Relaxed structures: Ga16SbAs15

A second Sb atom was put on As sites at different distances from the first, in Sb-doped GaAs. All runs used one cell of 32 atoms, in which the atoms and the lattice relaxed.

Ga16SbAs15 (I-43m), relaxed in PBE (GPAW):
{"group": "I-43m", "cell": {"a": 11.591}, "sites": [["As", "6b", 0, 0, 0.5], ["As", "24g", 0.0001, 0.2518, 0.2518], ["Ga", "8c", 0.1311, 0.1311, 0.1311], ["Ga", "24g", 0.124, 0.124, 0.6248], ["Sb", "2a", 0, 0, 0]]}

Ga8SbAs7 (Fmm2), close pair, relaxed in PBE (GPAW):
{"group": "Fmm2", "cell": {"a": 16.467, "b": 16.48, "c": 11.655}, "sites": [["As", "8c", 0, 0.1269, 0.8788], ["As", "8c", 0, 0.127, 0.3711], ["As", "8d", 0.1234, 0, 0.125], ["As", "16e", 0.1251, 0.2483, 0.1249], ["As", "16e", 0.2499, 0.1267, 0.3749], ["Ga", "4a", 0, 0, 0.2494], ["Ga", "4a", 0, 0, 0.7632], ["Ga", "8b", 0.25, 0.25, 0.2482], ["Ga", "8c", 0, 0.2492, 0.7479], ["Ga", "8d", 0.2432, 0, 0.2559], ["Ga", "16e", 0.1245, 0.1316, 0.4948], ["Ga", "16e", 0.1255, 0.1247, 0.0013], ["Sb", "8d", 0.1264, 0, 0.6248]]}

Ga8SbAs7 (P-4m2), far pair, relaxed in PBE (GPAW):
{"group": "P-4m2", "cell": {"a": 8.24, "c": 5.827}, "sites": [["As", "1c", 0.5, 0.5, 0.5], ["As", "2g", 0, 0.5, 0.4994], ["As", "4h", 0.2536, 0.2536, 0], ["Ga", "4j", 0, 0.2601, 0.238], ["Ga", "4k", 0.2523, 0.5, 0.7461], ["Sb", "1d", 0, 0, 0.5]]}
